Sc2LuAlO6 (R-3)

This crystal was built from La2LuAlO6 (R-3; itself made from LaAlO3 by substitution) by replacing La by Sc.

Method
The geometry is from r2SCAN (our DFT code, 500 eV cutoff) under symmetry constraints. Single-point runs followed with the hybrid HSE06 (VASP).

Computing times, on virtual CPUs of a shared AMD EPYC server
Method | k-points | One run
r2SCAN (our DFT code) | 5×5×5 | 25 s on 1 CPU
r2SCAN+D3(BJ) (our DFT code) | 5×5×5 | 49 s on 1 CPU
mTASK (VASP) | 5×5×5 | not given
DD-r2SCANH (VASP) | 3×3×3 | not given
HSE06 (VASP) | 3×3×3 | not given
HSE06+BSE (VASP) | 5×5×5 | not given
One run is the wall time to compute the 10-atom cell from scratch, at fixed geometry with those k-points, plus any analysis of its bands, orbitals and charges, which differs between methods. One run of DD-r2SCANH (VASP) leaves out the run for its permittivity. The time of a method with +BSE in its name includes its semilocal bands and screening, but not the run whose gap it borrows.

For the thermal conductivity, force constants were fitted to randomly displaced supercells, with k-meshes of their own, for the phonons' Boltzmann equation with three-phonon, four-phonon and isotope scattering. The crystal is perfect, ordered and at its 0 K volume, and conduction and scattering by electrons are left out. With r2SCAN or PBEsol, half of about 90 measured crystals came within a fifth and nine in ten within a factor of 2, not counting the softest and most anharmonic, for which no value is given. Heat that tunnels between modes is added, by Wigner's formula. A random alloy can conduct several times less than an ordered one, and tens of times less if its masses differ widely. A learned potential lacks long-range dipole forces, and is typically 10 to 25% from DFT.

Structure
The crystal is trigonal (R-3). Its primitive cell in extended XYZ format, in Å:
10
Lattice="2.7079 1.5634 4.5201 -2.7079 1.5634 4.5201 0 -3.1268 4.5201" pbc="T T T"
O 1.53 -0.041 7.961
O -0.801 -1.305 7.961
O -0.729 1.346 7.961
O -1.53 0.041 5.6
O 0.729 -1.346 5.6
O 0.801 1.305 5.6
Al 0 0 6.78
Sc 0 0 3.964
Sc 0 0 9.596
Lu 0 0 0

Stability
At 0 K, r2SCAN finds no imaginary vibration at the zone centre.

Properties
Method | Band gap (eV) | Formation energy (eV/atom) | Volume per atom (Å³) | Mean lattice thermal conductivity at 300 K (W/(m K))
r2SCAN | 4.89 | −3.589 | 11.48 | 10.05
HSE06 | 6.25 | n/a | n/a | n/a

In r2SCAN the gap is indirect; the valence edge is mainly O p; the conduction edge is mainly Sc d.